Relaxed structures: Ta2Sn3Se10

One point defect at a time was put into Ta2Sn3Se10: Ta-on-Sn antisite (site 2 of 2); Li interstitial. The perfect cell has 45 atoms. Its lattice was held, and the atoms relaxed.

Ta2Sn3Se10 (P-3m1), relaxed in rVV10:
{"group": "P-3m1", "cell": {"a": 3.773, "c": 30.931}, "sites": [["Se", "2d", "1/3", "2/3", 0.0483], ["Se", "2d", "1/3", "2/3", 0.2506], ["Se", "2d", "1/3", "2/3", 0.4463], ["Se", "2d", "1/3", "2/3", 0.6485], ["Se", "2d", "1/3", "2/3", 0.8443], ["Sn", "1b", 0, 0, 0.5], ["Sn", "2c", 0, 0, 0.1019], ["Ta", "2c", 0, 0, 0.3011]]}

Ta2Sn3Se10 (P-3m1), relaxed in r2SCAN+D3(BJ)-ATM:
{"group": "P-3m1", "cell": {"a": 3.701, "c": 31.371}, "sites": [["Se", "2d", "1/3", "2/3", 0.0509], ["Se", "2d", "1/3", "2/3", 0.2521], ["Se", "2d", "1/3", "2/3", 0.4485], ["Se", "2d", "1/3", "2/3", 0.6497], ["Se", "2d", "1/3", "2/3", 0.846], ["Sn", "1b", 0, 0, 0.5], ["Sn", "2c", 0, 0, 0.1024], ["Ta", "2c", 0, 0, 0.3012]]}

A neutral Ta-on-Sn antisite (site 2 of 2) in Ta2Sn3Se10 (P-3m1), 45-atom cell, relaxed in r2SCAN+D3(BJ):
{"group": "P-31m", "cell": {"a": 6.401, "c": 31.125}, "sites": [["Se", "6k", 0, 0.3167, 0.5508], ["Se", "6k", 0, 0.3332, 0.3516], ["Se", "6k", 0, 0.3333, 0.1547], ["Se", "6k", 0, 0.3333, 0.9492], ["Se", "6k", 0, 0.3334, 0.7475], ["Sn", "2d", "1/3", "2/3", 0.5], ["Sn", "2e", 0, 0, 0.1027], ["Sn", "4h", "1/3", "2/3", 0.1027], ["Ta", "1b", 0, 0, 0.5], ["Ta", "2e", 0, 0, 0.302], ["Ta", "4h", "1/3", "2/3", 0.3021]]}

A neutral Ta-on-Sn antisite (site 2 of 2) in Ta2Sn3Se10 (P-3m1), 45-atom cell, relaxed in rVV10:
{"group": "P-31m", "cell": {"a": 6.535, "c": 30.931}, "sites": [["Se", "6k", 0, 0.3124, 0.5523], ["Se", "6k", 0, 0.3333, 0.3522], ["Se", "6k", 0, 0.3333, 0.1561], ["Se", "6k", 0, 0.3334, 0.9514], ["Se", "6k", 0, 0.3334, 0.7487], ["Sn", "2d", "1/3", "2/3", 0.5], ["Sn", "2e", 0, 0, 0.1022], ["Sn", "4h", "1/3", "2/3", 0.1023], ["Ta", "1b", 0, 0, 0.5], ["Ta", "2e", 0, 0, 0.3016], ["Ta", "4h", "1/3", "2/3", 0.3019]]}

A neutral Ta-on-Sn antisite (site 2 of 2) in Ta2Sn3Se10 (P-3m1), 45-atom cell, relaxed in r2SCAN+D3(BJ)-ATM:
{"group": "P-31m", "cell": {"a": 6.411, "c": 31.371}, "sites": [["Se", "6k", 0, 0.3167, 0.5504], ["Se", "6k", 0, 0.3332, 0.3512], ["Se", "6k", 0, 0.3333, 0.9487], ["Se", "6k", 0, 0.3333, 0.1544], ["Se", "6k", 0, 0.3334, 0.747], ["Sn", "2d", "1/3", "2/3", 0.5], ["Sn", "2e", 0, 0, 0.1028], ["Sn", "4h", "1/3", "2/3", 0.1028], ["Ta", "1b", 0, 0, 0.5], ["Ta", "2e", 0, 0, 0.302], ["Ta", "4h", "1/3", "2/3", 0.3021]]}

A neutral Li interstitial in Ta2Sn3Se10 (P-3m1), 45-atom cell, relaxed in r2SCAN+D3(BJ):
{"group": "P-31m", "cell": {"a": 6.401, "c": 31.125}, "sites": [["Li", "1a", 0, 0, 0], ["Se", "6k", 0, 0.333, 0.9475], ["Se", "6k", 0, 0.3331, 0.7464], ["Se", "6k", 0, 0.3333, 0.5519], ["Se", "6k", 0, 0.3334, 0.3525], ["Se", "6k", 0, 0.3373, 0.1573], ["Sn", "1b", 0, 0, 0.5], ["Sn", "2d", "1/3", "2/3", 0.5], ["Sn", "2e", 0, 0, 0.1071], ["Sn", "4h", "1/3", "2/3", 0.1051], ["Ta", "2e", 0, 0, 0.3032], ["Ta", "4h", "1/3", "2/3", 0.3031]]}

A neutral Li interstitial in Ta2Sn3Se10 (P-3m1), 45-atom cell, relaxed in rVV10:
{"group": "P-31m", "cell": {"a": 6.535, "c": 30.931}, "sites": [["Li", "1a", 0, 0, 0], ["Se", "6k", 0, 0.333, 0.7471], ["Se", "6k", 0, 0.3333, 0.5536], ["Se", "6k", 0, 0.3335, 0.3535], ["Se", "6k", 0, 0.3341, 0.9489], ["Se", "6k", 0, 0.338, 0.1595], ["Sn", "1b", 0, 0, 0.5], ["Sn", "2d", "1/3", "2/3", 0.5], ["Sn", "2e", 0, 0, 0.1079], ["Sn", "4h", "1/3", "2/3", 0.1055], ["Ta", "2e", 0, 0, 0.3033], ["Ta", "4h", "1/3", "2/3", 0.3032]]}

A neutral Li interstitial in Ta2Sn3Se10 (P-3m1), 45-atom cell, relaxed in r2SCAN+D3(BJ)-ATM:
{"group": "P-31m", "cell": {"a": 6.411, "c": 31.371}, "sites": [["Li", "1a", 0, 0, 0], ["Se", "6k", 0, 0.3326, 0.9472], ["Se", "6k", 0, 0.3331, 0.746], ["Se", "6k", 0, 0.3333, 0.5515], ["Se", "6k", 0, 0.3334, 0.3521], ["Se", "6k", 0, 0.3374, 0.1568], ["Sn", "1b", 0, 0, 0.5], ["Sn", "2d", "1/3", "2/3", 0.5], ["Sn", "2e", 0, 0, 0.107], ["Sn", "4h", "1/3", "2/3", 0.105], ["Ta", "2e", 0, 0, 0.3032], ["Ta", "4h", "1/3", "2/3", 0.3031]]}
